Relaxed structures: TiS2

The amount of Sc in strained TiS2 was varied, by putting it in place of one Ti atom in cells of 27, 18 and 12 atoms. In each cell the atoms and the lattice normal to the strained plane relaxed.

Sc substituting for Ti in TiS2 (P-3m1), under +3% of biaxial strain in the (0001) plane, 11.1% Sc, relaxed in PBE+D3(BJ) (VASP):
{"group": "R-3m", "cell": {"a": 10.373, "c": 16.274}, "sites": [["S", "18h", 0.0996, 0.5498, 0.7534], ["S", "18h", 0.1104, 0.2208, 0.418], ["S", "18h", 0.111, 0.2221, 0.7526], ["Sc", "3a", 0, 0, 0], ["Ti", "6c", 0, 0, 0.3324], ["Ti", "18f", 0, 0.3335, 0]]}

Sc substituting for Ti in TiS2 (P-3m1), under +3% of biaxial strain in the (0001) plane, 16.7% Sc, relaxed in PBE+D3(BJ) (VASP):
{"group": "P-31m", "cell": {"a": 5.989, "c": 10.84}, "sites": [["S", "6k", 0, 0.3334, 0.3723], ["S", "6k", 0, 0.3484, 0.8689], ["Sc", "1a", 0, 0, 0], ["Ti", "1b", 0, 0, 0.5], ["Ti", "2c", "1/3", "2/3", 0], ["Ti", "2d", "1/3", "2/3", 0.5]]}

Sc substituting for Ti in TiS2 (P-3m1), under +3% of biaxial strain in the (0001) plane, 25% Sc, relaxed in PBE+D3(BJ) (VASP):
{"group": "C2/m", "cell": {"a": 10.872, "b": 6.915, "c": 8.085, "beta": 132.21}, "sites": [["S", "4i", 0.0382, 0.5, 0.3336], ["S", "4i", 0.0442, 0, 0.3478], ["S", "8j", 0.2168, 0.2605, 0.1737], ["Sc", "2a", 0, 0, 0], ["Ti", "2b", 0, 0.5, 0], ["Ti", "4f", 0.25, 0.25, 0.5]]}
